BiInSb2Te6 (Imm2)

The starting structure is that of Sb2Te3 (Immm), with 1/4 of the Sb replaced by Bi and 1/4 of the Sb replaced by In in one ordered arrangement.

PBEsol: plane-wave DFT, gave the structure
HSE06: hybrid DFT, relaxed for itself
SevenNet-l3i5: machine-learned potential, relaxed for itself

Computing times, on virtual CPUs of a shared AMD EPYC server
Method | k-points | One run
PBEsol | 7×7×7 | 3.1 min on 1 CPU
r2SCAN | 7×7×7 | 1.8 min on 2 CPUs
HSE06 | 7×7×7 | 1.7 min on 16 CPUs
HISS | 7×7×7 | 2 min on 16 CPUs
SevenNet-l3i5 | n/a | under 1 s on 1 CPU
One run is the wall time to compute the 10-atom cell from scratch, at fixed geometry with those k-points, plus any analysis of its bands, orbitals and charges, which differs between methods.

HSE06 tends to make a metal's bands too wide and its moments too large, so a GGA is often nearer to measurement. The density of states is a broadened average over interpolated bands, and can be 20% or more from the value at the Fermi level itself.

data_BiInSb2Te6
_symmetry_space_group_name_H-M 'Imm2'
_symmetry_Int_Tables_number 44
_cell_length_a 4.382
_cell_length_b 6.247
_cell_length_c 22.77
_cell_angle_alpha 90
_cell_angle_beta 90
_cell_angle_gamma 90
loop_
_atom_site_label
_atom_site_fract_x
_atom_site_fract_y
_atom_site_fract_z
In1 0 0.5 0.0981
Sb1 0.5 0 0.3991
Sb2 0.5 0 0.1966
Te1 0 0 0.8961
Te2 0 0 0.1077
Te3 0 0 0.3034
Te4 0 0 0.6962
Te5 0 0 0.4967
Te6 0.5 0 0.0054
Bi1 0 0.5 0.3007

Property | PBEsol | HSE06 | SevenNet-l3i5
Formation energy (eV/atom) | −0.091 | −0.063 | −0.114
Volume per atom (Å³) | 31.17 | 31.92 | 33.40
Bulk modulus (GPa) | 49 | n/a | n/a
Density of states at E_F (states/eV per atom) | 0.46 | 0.39 | n/a
Shear modulus (GPa) | 12 | n/a | n/a
Debye temperature from elasticity (K) | 139 | n/a | n/a

It has no band gap in PBEsol, and the states at the Fermi level are mainly Te p and Sb p. It has none in HSE06 or HISS either. With 9×9×9 k-points in place of 7×7×7, PBEsol gives a density of states at E_F of 0.42 states/eV per atom.

At 0 K, PBEsol finds no imaginary vibration at the zone centre, though SevenNet-l3i5 finds it unstable, with imaginary vibration at the zone centre (down to 36i cm⁻¹).